Relaxed structures: Ba2SnO4

A uniaxial stress strained Ba2SnO4 along [110]. Positive strain is tensile. The atoms and the rest of the lattice relaxed, so that the only stress is the imposed one.

Ba2SnO4 (I4/mmm), relaxed in LDA (Quantum ESPRESSO):
{"group": "I4/mmm", "cell": {"a": 4.114, "c": 13.124}, "sites": [["Ba", "4e", 0, 0, 0.3539], ["O", "4c", 0, 0.5, 0], ["O", "4e", 0, 0, 0.1567], ["Sn", "2a", 0, 0, 0]]}

Ba2SnO4 (I4/mmm), relaxed in SCAN (VASP):
{"group": "I4/mmm", "cell": {"a": 4.155, "c": 13.292}, "sites": [["Ba", "4e", 0, 0, 0.3537], ["O", "4c", 0, 0.5, 0], ["O", "4e", 0, 0, 0.1555], ["Sn", "2a", 0, 0, 0]]}

Ba2SnO4 (I4/mmm), -1% uniaxial strain along [110], relaxed in HSE06 (VASP):
{"group": "Fmmm", "cell": {"a": 5.816, "b": 5.888, "c": 13.301}, "sites": [["Ba", "8i", 0, 0, 0.3538], ["O", "8e", 0.25, 0.25, 0], ["O", "8i", 0, 0, 0.1553], ["Sn", "4a", 0, 0, 0]]}

Ba2SnO4 (I4/mmm), -1% uniaxial strain along [110], relaxed in PBEsol (VASP):
{"group": "Fmmm", "cell": {"a": 5.815, "b": 5.888, "c": 13.198}, "sites": [["Ba", "8i", 0, 0, 0.3538], ["O", "8e", 0.25, 0.25, 0], ["O", "8i", 0, 0, 0.1573], ["Sn", "4a", 0, 0, 0]]}

Ba2SnO4 (I4/mmm), +1% uniaxial strain along [110], relaxed in HSE06 (VASP):
{"group": "Fmmm", "cell": {"a": 5.865, "b": 5.933, "c": 13.223}, "sites": [["Ba", "8i", 0, 0, 0.3543], ["O", "8e", 0.25, 0.25, 0], ["O", "8i", 0, 0, 0.1555], ["Sn", "4a", 0, 0, 0]]}

Ba2SnO4 (I4/mmm), +1% uniaxial strain along [110], relaxed in PBEsol (VASP):
{"group": "Fmmm", "cell": {"a": 5.86, "b": 5.932, "c": 13.127}, "sites": [["Ba", "8i", 0, 0, 0.3542], ["O", "8e", 0.25, 0.25, 0], ["O", "8i", 0, 0, 0.1575], ["Sn", "4a", 0, 0, 0]]}

Ba2SnO4 (I4/mmm), +2% uniaxial strain along [110], relaxed in HSE06 (VASP):
{"group": "Fmmm", "cell": {"a": 5.856, "b": 5.992, "c": 13.186}, "sites": [["Ba", "8i", 0, 0, 0.3545], ["O", "8e", 0.25, 0.25, 0], ["O", "8i", 0, 0, 0.1556], ["Sn", "4a", 0, 0, 0]]}

Ba2SnO4 (I4/mmm), +2% uniaxial strain along [110], relaxed in PBEsol (VASP):
{"group": "Fmmm", "cell": {"a": 5.848, "b": 5.991, "c": 13.092}, "sites": [["Ba", "8i", 0, 0, 0.3545], ["O", "8e", 0.25, 0.25, 0], ["O", "8i", 0, 0, 0.1576], ["Sn", "4a", 0, 0, 0]]}

Ba2SnO4 (I4/mmm), +2% uniaxial strain along [110], relaxed in LDA (Quantum ESPRESSO):
{"group": "Fmmm", "cell": {"a": 5.792, "b": 5.934, "c": 13.056}, "sites": [["Ba", "8i", 0, 0, 0.3544], ["O", "8e", 0.25, 0.25, 0], ["O", "8i", 0, 0, 0.1569], ["Sn", "4a", 0, 0, 0]]}

Ba2SnO4 (I4/mmm), +2% uniaxial strain along [110], relaxed in SCAN (VASP):
{"group": "Fmmm", "cell": {"a": 5.854, "b": 5.993, "c": 13.218}, "sites": [["Ba", "8i", 0, 0, 0.3542], ["O", "8e", 0.25, 0.25, 0], ["O", "8i", 0, 0, 0.1557], ["Sn", "4a", 0, 0, 0]]}

Ba2SnO4 (I4/mmm), +2% uniaxial strain along [110], other dimensions held, relaxed in HSE06 (VASP):
{"group": "Fmmm", "cell": {"a": 5.874, "b": 5.992, "c": 13.263}, "sites": [["Ba", "8i", 0, 0, 0.3547], ["O", "8e", 0.25, 0.25, 0], ["O", "8i", 0, 0, 0.1551], ["Sn", "4a", 0, 0, 0]]}

Ba2SnO4 (I4/mmm), +2% uniaxial strain along [110], other dimensions held, relaxed in PBEsol (VASP):
{"group": "Fmmm", "cell": {"a": 5.873, "b": 5.991, "c": 13.162}, "sites": [["Ba", "8i", 0, 0, 0.3546], ["O", "8e", 0.25, 0.25, 0], ["O", "8i", 0, 0, 0.1572], ["Sn", "4a", 0, 0, 0]]}
